Relaxed structures from a DFT study of interstitial Al in In2O3 (Ia-3)

They can include metastable forms, forms that only their symmetry keeps from distorting, and reference structures, such as a clean host or a free molecule. Many lattices were held, and may come from another functional.

A supercell with the defect (1 Al, 32 In and 48 O atoms, charge +3), relaxed in r2SCAN:
81
Lattice="0 0 -10.1756 0 10.1756 0 10.1756 0 0" pbc="T T T"
O 3.731 1.348 -9.218
O 6.498 3.757 -9.219
O 1.43 6.452 -9.208
O 8.786 8.78 -9.192
O 6.515 1.033 -8.818
O 0.947 3.683 -8.845
O 3.721 4.109 -8.759
O 8.795 5.976 -8.794
O 6.054 6.503 -8.831
O 4.178 8.725 -8.849
O 1.406 9.254 -8.687
O 9.587 1.11 -8.616
In 5.092 2.601 -7.985
In 10.112 7.414 -8.002
Al 0.387 0 -7.632
In 3.176 0 -7.632
In 7.841 0 -7.632
In 2.221 5.088 -7.631
In 7.245 5.088 -7.632
In 10.112 2.761 -7.261
In 5.092 7.574 -7.279
O 1.406 0.921 -6.577
O 9.586 9.066 -6.647
O 8.795 4.2 -6.47
O 3.721 6.067 -6.504
O 4.18 1.451 -6.415
O 6.054 3.673 -6.432
O 0.947 6.491 -6.418
O 6.515 9.142 -6.445
O 8.787 1.396 -6.071
O 1.43 3.723 -6.055
O 6.497 6.418 -6.044
O 3.731 8.827 -6.046
In 2.583 2.222 -5.088
In 7.609 2.915 -5.07
In 5.062 5.088 -5.078
In 2.539 7.315 -5.079
In 5.103 0.007 -5.044
In 0.02 5.084 -5.037
In 10.086 0.104 -4.855
In 7.507 7.898 -4.948
O 6.53 1.341 -4.123
O 3.652 3.759 -4.12
O 8.753 6.44 -4.121
O 1.396 8.867 -4.102
O 3.744 0.983 -3.676
O 1.009 1.486 -3.743
O 9.198 3.667 -3.732
O 6.42 4.123 -3.659
O 1.356 6.066 -3.661
O 4.105 6.525 -3.746
O 6.004 8.752 -3.701
O 8.77 9.166 -3.66
In 5.066 2.572 -2.907
In 0.021 7.591 -2.893
In 2.249 0 -2.544
In 7.23 0 -2.544
In 2.893 5.088 -2.544
In 7.958 5.088 -2.544
In 0.021 2.584 -2.195
In 5.066 7.604 -2.18
O 8.77 1.009 -1.428
O 6.005 1.422 -1.386
O 1.356 4.109 -1.426
O 6.421 6.052 -1.429
O 9.199 6.509 -1.356
O 3.745 9.192 -1.412
O 4.105 3.65 -1.342
O 1.009 8.689 -1.344
O 1.398 1.308 -0.985
O 8.753 3.736 -0.968
O 3.653 6.416 -0.968
O 6.531 8.835 -0.964
In 10.087 10.072 -0.232
In 7.507 2.278 -0.14
In 2.539 2.861 -0.009
In 0.02 5.09 -0.05
In 5.062 5.088 -0.01
In 7.61 7.26 -0.018
In 2.582 7.952 0
In 5.103 10.168 -0.044

A supercell with the defect (1 Al, 64 In and 96 O atoms, charge +3), relaxed in r2SCAN:
161
Lattice="-10.1756 -10.1756 0 -10.1756 0 -10.1756 0 -10.1756 -10.1756" pbc="T T T"
O -11.593 -11.518 -19.374
O -14.294 -13.83 -19.01
O -16.604 -16.225 -18.931
In -13.083 -15.222 -17.805
In -12.373 -10.176 -17.808
In -10.172 -7.637 -17.477
In -15.242 -12.745 -17.443
O -16.632 -14.276 -16.686
O -13.922 -11.142 -16.689
O -8.816 -9.203 -16.688
O -16.208 -18.935 -16.615
O -14.293 -16.671 -16.611
O -11.143 -11.604 -16.592
O -18.923 -16.612 -16.241
O -13.845 -13.916 -16.214
O -11.593 -8.833 -16.241
In -15.283 -15.251 -15.255
In -17.83 -13.045 -15.261
In -12.707 -12.374 -15.261
In -10.169 -10.172 -15.263
In -7.63 -7.972 -15.268
In -10.171 -5.119 -15.256
In -12.747 -17.429 -15.241
In -10.161 -15.233 -15.224
In -15.231 -10.183 -15.232
In -5.104 -10.163 -15.25
O -13.827 -19.013 -14.308
O -16.697 -16.601 -14.296
O -11.604 -13.914 -14.281
O -8.736 -11.517 -14.285
O -13.829 -8.83 -14.284
O -11.142 -16.69 -13.923
O -16.259 -13.823 -13.923
O -14.281 -11.622 -13.913
O -9.204 -8.748 -13.914
O -11.154 -6.51 -13.908
O -13.934 -16.225 -13.831
O -19.014 -14.291 -13.847
O -8.814 -14.286 -13.828
O -11.497 -11.133 -13.798
O -6.426 -9.187 -13.836
In -15.271 -17.791 -13.062
In -10.17 -12.738 -13.079
In -17.47 -15.264 -12.72
In -12.384 -15.263 -12.72
In -13.09 -10.197 -12.736
In -7.95 -10.172 -12.739
In -2.914 -10.155 -12.704
In -12.385 -5.087 -12.72
In -10.17 -17.789 -12.361
In -15.271 -12.736 -12.379
In -5.1 -12.732 -12.355
In -10.159 -7.608 -12.387
O -11.498 -19.394 -11.642
O -8.814 -16.241 -11.613
O -13.934 -14.302 -11.609
O -16.601 -11.164 -11.604
O -6.434 -11.142 -11.589
O -11.6 -9.152 -11.569
O -14.357 -8.771 -11.555
O -8.838 -6.06 -11.593
O -11.143 -13.837 -11.517
O -9.164 -11.661 -11.514
O -19.379 -11.603 -11.526
O -4.106 -8.729 -11.527
O -6.083 -6.529 -11.517
O -11.155 -3.666 -11.532
O -11.604 -16.614 -11.159
O -3.653 -11.521 -11.156
O -8.791 -8.865 -11.153
O -16.697 -13.926 -11.144
O -6.514 -13.929 -11.148
O -13.827 -11.514 -11.133
O -11.598 -6.432 -11.136
In -10.27 -10.277 -10.413
In -12.864 -7.889 -10.319
In -7.614 -17.471 -10.182
In -10.161 -15.294 -10.217
In -5.093 -15.249 -10.177
In -12.748 -13.098 -10.199
In -17.806 -12.38 -10.172
In -7.591 -12.396 -10.182
In -20.345 -10.18 -10.177
In -15.28 -10.189 -10.19
In -5.055 -10.168 -10.208
In -2.531 -7.978 -10.179
In -7.654 -7.306 -10.179
In -10.171 -5.056 -10.184
In -5.108 -5.1 -10.185
In -12.712 -2.879 -10.171
O -8.745 -13.906 -9.218
O -11.571 -11.571 -9.197
O -16.649 -8.826 -9.2
O -6.487 -8.833 -9.225
O -13.845 -6.412 -9.2
O -3.669 -6.435 -9.226
O -8.747 -3.739 -9.199
O -6.02 -11.638 -8.855
O -9.192 -16.682 -8.841
O -11.556 -14.374 -8.794
O -14.294 -13.855 -8.829
O -16.207 -11.592 -8.826
O -3.747 -9.209 -8.752
O -13.837 -9.138 -8.814
O -0.968 -8.748 -8.848
O -9.241 -6.502 -8.837
O -6.457 -6.076 -8.755
O -8.816 -0.973 -8.752
O -8.781 -11.102 -8.685
O -11.518 -4.115 -8.749
O -10.767 -9.068 -8.609
In -10.235 -12.936 -8.019
In -15.278 -7.598 -7.965
In -5.066 -7.606 -7.996
In -10.172 -2.539 -7.964
In -7.964 -15.285 -7.624
In -17.458 -10.176 -7.632
In -12.514 -10.175 -7.632
Al -9.791 -10.177 -7.631
In -6.994 -10.176 -7.632
In -7.964 -5.066 -7.641
In -2.907 -5.129 -7.635
In -5.102 -2.577 -7.299
In -10.235 -7.416 -7.246
O -10.769 -11.284 -6.654
O -8.781 -9.25 -6.578
O -13.837 -11.213 -6.451
O -1.342 -6.061 -6.516
O -11.556 -5.978 -6.47
O -6.429 -4.126 -6.51
O -9.241 -13.849 -6.428
O -6.021 -8.714 -6.409
O -4.118 -6.521 -6.43
O -9.193 -3.669 -6.423
O -11.571 -8.78 -6.068
O -3.669 -3.763 -6.065
O -6.473 -1.35 -6.064
O -6.487 -11.519 -6.039
O -8.745 -6.446 -6.047
In -7.591 -7.956 -5.083
In -2.536 -7.297 -5.094
In -5.093 -5.102 -5.088
In -7.614 -2.88 -5.083
In -10.27 -10.074 -4.851
In -2.687 -2.286 -4.947
O -8.79 -11.486 -4.111
O -6.513 -6.422 -4.117
O -1.423 -3.743 -4.129
O -11.599 -11.199 -3.695
O -6.434 -9.21 -3.675
O -9.165 -8.689 -3.75
O -3.74 -6.063 -3.666
O -6.044 -3.665 -3.744
O -4.181 -1.404 -3.71
In -10.159 -12.743 -2.877
In -5.1 -7.62 -2.911
In -7.95 -10.179 -2.525
In -7.276 -5.088 -2.545
O -3.74 -4.113 -1.423
O -6.044 -6.511 -1.345
O -8.736 -8.835 -0.979

A supercell with the defect (1 Al, 32 In and 48 O atoms, charge +3), relaxed in HSE06:
81
Lattice="0 0 -10.1514 0 10.1514 0 10.1514 0 0" pbc="T T T"
O 3.729 1.347 -9.195
O 6.479 3.749 -9.198
O 1.427 6.439 -9.187
O 8.774 8.763 -9.171
O 6.51 1.032 -8.8
O 0.947 3.679 -8.822
O 8.775 5.969 -8.771
O 6.044 6.487 -8.809
O 4.169 8.706 -8.827
O 3.712 4.098 -8.74
O 1.411 9.236 -8.667
O 9.571 1.111 -8.593
In 5.082 2.596 -7.968
In 10.094 7.398 -7.988
Al 0.39 -0.001 -7.614
In 3.172 0 -7.614
In 7.829 0 -7.615
In 2.217 5.076 -7.615
In 7.228 5.076 -7.614
In 5.082 7.555 -7.261
In 10.094 2.753 -7.241
O 1.411 0.915 -6.561
O 9.57 9.04 -6.635
O 8.775 4.183 -6.459
O 3.712 6.053 -6.489
O 4.17 1.445 -6.402
O 6.044 3.664 -6.42
O 0.947 6.472 -6.407
O 6.51 9.119 -6.429
O 8.774 1.388 -6.058
O 1.427 3.711 -6.042
O 6.48 6.402 -6.03
O 3.729 8.805 -6.034
In 2.577 2.216 -5.075
In 7.594 2.906 -5.059
In 5.051 5.073 -5.067
In 2.535 7.294 -5.068
In 5.092 0.008 -5.033
In 0.018 5.075 -5.029
In 7.48 7.876 -4.929
In 10.067 0.095 -4.847
O 6.515 1.337 -4.113
O 3.646 3.749 -4.11
O 8.731 6.427 -4.108
O 1.396 8.841 -4.087
O 3.735 0.982 -3.67
O 1.004 1.476 -3.737
O 9.176 3.661 -3.726
O 6.407 4.11 -3.653
O 1.352 6.052 -3.656
O 4.095 6.506 -3.737
O 5.989 8.734 -3.69
O 8.749 9.143 -3.656
In 5.053 2.566 -2.904
In 0.022 7.572 -2.885
In 2.243 0 -2.539
In 7.214 0 -2.539
In 2.886 5.076 -2.539
In 7.941 5.076 -2.539
In 0.022 2.58 -2.193
In 5.054 7.585 -2.174
O 8.749 1.008 -1.421
O 5.989 1.417 -1.388
O 1.352 4.099 -1.422
O 6.408 6.042 -1.425
O 9.177 6.491 -1.352
O 3.735 9.169 -1.409
O 4.095 3.645 -1.341
O 1.004 8.675 -1.34
O 1.397 1.31 -0.99
O 8.731 3.725 -0.97
O 3.646 6.403 -0.969
O 6.515 8.814 -0.964
In 7.479 2.276 -0.15
In 10.067 10.057 -0.23
In 2.535 2.858 -0.01
In 0.018 5.077 -0.049
In 5.051 5.078 -0.011
In 7.594 7.245 -0.019
In 2.577 7.935 -0.003
In 5.092 10.143 -0.044

A supercell with the defect (1 Al, 32 In and 48 O atoms, charge +3), relaxed in PBEsol:
81
Lattice="0 0 -10.1698 0 10.1698 0 10.1698 0 0" pbc="T T T"
O 3.729 1.349 -9.212
O 6.496 3.754 -9.213
O 1.432 6.448 -9.204
O 8.785 8.783 -9.182
O 6.505 1.035 -8.816
O 0.954 3.685 -8.84
O 3.722 4.106 -8.758
O 8.791 5.977 -8.791
O 6.055 6.498 -8.827
O 4.173 8.72 -8.845
O 1.404 9.247 -8.687
O 9.565 1.125 -8.625
In 5.09 2.599 -7.983
In 10.111 7.411 -7.999
Al 0.368 0 -7.629
In 3.166 0 -7.628
In 7.83 0 -7.628
In 2.222 5.085 -7.628
In 7.242 5.085 -7.628
In 10.111 2.758 -7.257
In 5.09 7.571 -7.275
O 1.404 0.924 -6.572
O 9.566 9.046 -6.633
O 8.791 4.194 -6.466
O 3.722 6.064 -6.498
O 4.174 1.45 -6.412
O 6.054 3.671 -6.429
O 0.954 6.483 -6.416
O 6.506 9.135 -6.44
O 8.786 1.387 -6.074
O 1.433 3.722 -6.051
O 6.496 6.415 -6.044
O 3.729 8.822 -6.045
In 2.584 2.22 -5.085
In 7.608 2.912 -5.069
In 5.064 5.086 -5.075
In 2.54 7.308 -5.077
In 5.099 0.007 -5.044
In 0.023 5.081 -5.036
In 10.083 0.101 -4.853
In 7.508 7.897 -4.949
O 6.526 1.341 -4.121
O 3.656 3.758 -4.117
O 8.752 6.436 -4.118
O 1.396 8.86 -4.099
O 3.744 0.984 -3.676
O 1.014 1.484 -3.742
O 9.195 3.666 -3.733
O 6.421 4.12 -3.66
O 1.359 6.064 -3.661
O 4.105 6.52 -3.745
O 6.004 8.748 -3.701
O 8.767 9.158 -3.656
In 5.068 2.57 -2.908
In 0.023 7.587 -2.893
In 2.247 0 -2.544
In 7.226 0 -2.543
In 2.896 5.085 -2.544
In 7.959 5.084 -2.543
In 0.023 2.583 -2.194
In 5.067 7.599 -2.178
O 8.768 1.011 -1.432
O 6.005 1.42 -1.386
O 1.359 4.106 -1.425
O 6.421 6.05 -1.427
O 9.196 6.505 -1.354
O 3.745 9.185 -1.412
O 4.104 3.649 -1.343
O 1.014 8.685 -1.345
O 1.398 1.309 -0.988
O 8.753 3.734 -0.97
O 3.657 6.412 -0.97
O 6.527 8.829 -0.965
In 10.084 10.068 -0.235
In 7.509 2.272 -0.138
In 2.54 2.862 -0.01
In 0.023 5.088 -0.05
In 5.064 5.084 -0.012
In 7.609 7.257 -0.018
In 2.584 7.948 -0.002
In 5.099 10.162 -0.043
